Relaxed structures: Nb4WMo3

The Mo and W atoms of Nb4WMo3 were arranged in different patterns on the sites that they share. All patterns used one cell of 16 atoms with 8 of these sites, and the atoms and the lattice relaxed.

Nb4WMo3 (P4/mmm), relaxed in PBEsol (VASP):
{"group": "P4/mmm", "cell": {"a": 3.194, "c": 12.811}, "sites": [["Mo", "1d", 0.5, 0.5, 0.5], ["Mo", "2h", 0.5, 0.5, 0.2504], ["Nb", "2g", 0, 0, 0.126], ["Nb", "2g", 0, 0, 0.3754], ["W", "1c", 0.5, 0.5, 0]]}

Nb4WMo3 (I4/mmm), I4/mmm order with 50% unlike pairs, relaxed in PBEsol (VASP):
{"group": "I4/mmm", "cell": {"a": 4.518, "c": 25.609}, "sites": [["Mo", "2a", 0, 0, 0], ["Mo", "2b", 0, 0, 0.5], ["Mo", "4e", 0, 0, 0.2497], ["Mo", "4e", 0, 0, 0.3749], ["Nb", "8g", 0, 0.5, 0.0623], ["Nb", "8g", 0, 0.5, 0.1877], ["W", "4e", 0, 0, 0.1249]]}

Nb4WMo3 (I4/mmm), I4/mmm order with 42% unlike pairs, relaxed in r2SCAN (VASP):
{"group": "I4/mmm", "cell": {"a": 4.554, "c": 25.803}, "sites": [["Mo", "4e", 0, 0, 0.1872], ["Mo", "4e", 0, 0, 0.3121], ["Mo", "4e", 0, 0, 0.4372], ["Nb", "4c", 0, 0.5, 0], ["Nb", "4d", 0, 0.5, 0.25], ["Nb", "8g", 0, 0.5, 0.1253], ["W", "4e", 0, 0, 0.0623]]}

Nb4WMo3 (I4/mmm), I4/mmm order with 42% unlike pairs, relaxed in PBEsol (VASP):
{"group": "I4/mmm", "cell": {"a": 4.518, "c": 25.607}, "sites": [["Mo", "4e", 0, 0, 0.1873], ["Mo", "4e", 0, 0, 0.3121], ["Mo", "4e", 0, 0, 0.4373], ["Nb", "4c", 0, 0.5, 0], ["Nb", "4d", 0, 0.5, 0.25], ["Nb", "8g", 0, 0.5, 0.1253], ["W", "4e", 0, 0, 0.0624]]}
